Relaxed structures: CaZn3SeTe3

Biaxial strain was applied to CaZn3SeTe3 in the (0001) plane. Positive strain is tensile. Indices refer to the conventional cell of the ordered crystal (R3m). The atoms and the rest of the lattice relaxed, so that the only stress is the imposed one.

CaZn3SeTe3 (R3m), -1.6% biaxial strain in the (0001) plane, relaxed in r2SCAN (our DFT code):
{"group": "R3m", "cell": {"a": 4.312, "c": 44.164}, "sites": [["Ca", "3a", 0, 0, 0.3779], ["Se", "3a", 0, 0, 0.0711], ["Te", "3a", 0, 0, 0.3075], ["Te", "3a", 0, 0, 0.5601], ["Te", "3a", 0, 0, 0.8134], ["Zn", "3a", 0, 0, 0.1268], ["Zn", "3a", 0, 0, 0.6198], ["Zn", "3a", 0, 0, 0.8734]]}

CaZn3SeTe3 (R3m), -1.6% biaxial strain in the (0001) plane, relaxed in PBEsol (our DFT code):
{"group": "R3m", "cell": {"a": 4.274, "c": 43.891}, "sites": [["Ca", "3a", 0, 0, 0.3777], ["Se", "3a", 0, 0, 0.0712], ["Te", "3a", 0, 0, 0.3074], ["Te", "3a", 0, 0, 0.5601], ["Te", "3a", 0, 0, 0.8136], ["Zn", "3a", 0, 0, 0.1269], ["Zn", "3a", 0, 0, 0.6198], ["Zn", "3a", 0, 0, 0.8734]]}

CaZn3SeTe3 (R3m), -1.6% biaxial strain in the (0001) plane, relaxed in LDA (CP2K):
{"group": "R3m", "cell": {"a": 4.242, "c": 43.538}, "sites": [["Ca", "3a", 0, 0, 0.3775], ["Se", "3a", 0, 0, 0.0711], ["Te", "3a", 0, 0, 0.3076], ["Te", "3a", 0, 0, 0.5602], ["Te", "3a", 0, 0, 0.8135], ["Zn", "3a", 0, 0, 0.1269], ["Zn", "3a", 0, 0, 0.6199], ["Zn", "3a", 0, 0, 0.8734]]}

CaZn3SeTe3 (R3m), -0.8% biaxial strain in the (0001) plane, relaxed in r2SCAN (our DFT code):
{"group": "R3m", "cell": {"a": 4.348, "c": 43.931}, "sites": [["Ca", "3a", 0, 0, 0.3781], ["Se", "3a", 0, 0, 0.0708], ["Te", "3a", 0, 0, 0.3074], ["Te", "3a", 0, 0, 0.5599], ["Te", "3a", 0, 0, 0.8132], ["Zn", "3a", 0, 0, 0.1269], ["Zn", "3a", 0, 0, 0.6201], ["Zn", "3a", 0, 0, 0.8735]]}

CaZn3SeTe3 (R3m), -0.8% biaxial strain in the (0001) plane, relaxed in PBEsol (our DFT code):
{"group": "R3m", "cell": {"a": 4.308, "c": 43.647}, "sites": [["Ca", "3a", 0, 0, 0.378], ["Se", "3a", 0, 0, 0.0709], ["Te", "3a", 0, 0, 0.3073], ["Te", "3a", 0, 0, 0.5599], ["Te", "3a", 0, 0, 0.8133], ["Zn", "3a", 0, 0, 0.127], ["Zn", "3a", 0, 0, 0.62], ["Zn", "3a", 0, 0, 0.8736]]}

CaZn3SeTe3 (R3m), -0.8% biaxial strain in the (0001) plane, relaxed in LDA (CP2K):
{"group": "R3m", "cell": {"a": 4.276, "c": 43.29}, "sites": [["Ca", "3a", 0, 0, 0.6222], ["Se", "3a", 0, 0, 0.9292], ["Te", "3a", 0, 0, 0.1867], ["Te", "3a", 0, 0, 0.44], ["Te", "3a", 0, 0, 0.6925], ["Zn", "3a", 0, 0, 0.1264], ["Zn", "3a", 0, 0, 0.3798], ["Zn", "3a", 0, 0, 0.873]]}

CaZn3SeTe3 (R3m), +0.8% biaxial strain in the (0001) plane, relaxed in r2SCAN (our DFT code):
{"group": "R3m", "cell": {"a": 4.418, "c": 43.466}, "sites": [["Ca", "3a", 0, 0, 0.3787], ["Se", "3a", 0, 0, 0.0702], ["Te", "3a", 0, 0, 0.3072], ["Te", "3a", 0, 0, 0.5596], ["Te", "3a", 0, 0, 0.8128], ["Zn", "3a", 0, 0, 0.127], ["Zn", "3a", 0, 0, 0.6205], ["Zn", "3a", 0, 0, 0.8739]]}

CaZn3SeTe3 (R3m), +0.8% biaxial strain in the (0001) plane, relaxed in PBEsol (our DFT code):
{"group": "R3m", "cell": {"a": 4.378, "c": 43.158}, "sites": [["Ca", "3a", 0, 0, 0.6215], ["Se", "3a", 0, 0, 0.9297], ["Te", "3a", 0, 0, 0.1871], ["Te", "3a", 0, 0, 0.4404], ["Te", "3a", 0, 0, 0.6929], ["Zn", "3a", 0, 0, 0.1261], ["Zn", "3a", 0, 0, 0.3795], ["Zn", "3a", 0, 0, 0.8729]]}

CaZn3SeTe3 (R3m), +0.8% biaxial strain in the (0001) plane, relaxed in LDA (CP2K):
{"group": "R3m", "cell": {"a": 4.345, "c": 42.794}, "sites": [["Ca", "3a", 0, 0, 0.6217], ["Se", "3a", 0, 0, 0.9298], ["Te", "3a", 0, 0, 0.1872], ["Te", "3a", 0, 0, 0.4403], ["Te", "3a", 0, 0, 0.6928], ["Zn", "3a", 0, 0, 0.126], ["Zn", "3a", 0, 0, 0.3793], ["Zn", "3a", 0, 0, 0.8729]]}

CaZn3SeTe3 (R3m), +1.6% biaxial strain in the (0001) plane, relaxed in r2SCAN (our DFT code):
{"group": "R3m", "cell": {"a": 4.453, "c": 43.233}, "sites": [["Ca", "3a", 0, 0, 0.621], ["Se", "3a", 0, 0, 0.9301], ["Te", "3a", 0, 0, 0.1874], ["Te", "3a", 0, 0, 0.4405], ["Te", "3a", 0, 0, 0.6929], ["Zn", "3a", 0, 0, 0.126], ["Zn", "3a", 0, 0, 0.3792], ["Zn", "3a", 0, 0, 0.873]]}

CaZn3SeTe3 (R3m), +1.6% biaxial strain in the (0001) plane, relaxed in PBEsol (our DFT code):
{"group": "R3m", "cell": {"a": 4.412, "c": 42.913}, "sites": [["Ca", "3a", 0, 0, 0.3788], ["Se", "3a", 0, 0, 0.07], ["Te", "3a", 0, 0, 0.307], ["Te", "3a", 0, 0, 0.5595], ["Te", "3a", 0, 0, 0.8127], ["Zn", "3a", 0, 0, 0.1271], ["Zn", "3a", 0, 0, 0.6208], ["Zn", "3a", 0, 0, 0.8741]]}

CaZn3SeTe3 (R3m), +1.6% biaxial strain in the (0001) plane, relaxed in LDA (CP2K):
{"group": "R3m", "cell": {"a": 4.38, "c": 42.547}, "sites": [["Ca", "3a", 0, 0, 0.3786], ["Se", "3a", 0, 0, 0.0698], ["Te", "3a", 0, 0, 0.3071], ["Te", "3a", 0, 0, 0.5596], ["Te", "3a", 0, 0, 0.8126], ["Zn", "3a", 0, 0, 0.1271], ["Zn", "3a", 0, 0, 0.621], ["Zn", "3a", 0, 0, 0.8741]]}

CaZn3SeTe3 (R3m), +1.6% biaxial strain in the (0001) plane, other dimensions held, relaxed in r2SCAN (our DFT code):
{"group": "R3m", "cell": {"a": 4.453, "c": 43.701}, "sites": [["Ca", "3a", 0, 0, 0.6211], ["Se", "3a", 0, 0, 0.9298], ["Te", "3a", 0, 0, 0.1872], ["Te", "3a", 0, 0, 0.4404], ["Te", "3a", 0, 0, 0.6928], ["Zn", "3a", 0, 0, 0.1261], ["Zn", "3a", 0, 0, 0.3795], ["Zn", "3a", 0, 0, 0.8731]]}

CaZn3SeTe3 (R3m), +1.6% biaxial strain in the (0001) plane, other dimensions held, relaxed in PBEsol (our DFT code):
{"group": "R3m", "cell": {"a": 4.412, "c": 43.402}, "sites": [["Ca", "3a", 0, 0, 0.3787], ["Se", "3a", 0, 0, 0.0703], ["Te", "3a", 0, 0, 0.307], ["Te", "3a", 0, 0, 0.5596], ["Te", "3a", 0, 0, 0.8129], ["Zn", "3a", 0, 0, 0.1271], ["Zn", "3a", 0, 0, 0.6205], ["Zn", "3a", 0, 0, 0.8739]]}

CaZn3SeTe3 (R3m), +1.6% biaxial strain in the (0001) plane, other dimensions held, relaxed in LDA (CP2K):
{"group": "R3m", "cell": {"a": 4.38, "c": 43.042}, "sites": [["Ca", "3a", 0, 0, 0.3785], ["Se", "3a", 0, 0, 0.0701], ["Te", "3a", 0, 0, 0.3072], ["Te", "3a", 0, 0, 0.5597], ["Te", "3a", 0, 0, 0.8128], ["Zn", "3a", 0, 0, 0.1271], ["Zn", "3a", 0, 0, 0.6207], ["Zn", "3a", 0, 0, 0.8739]]}
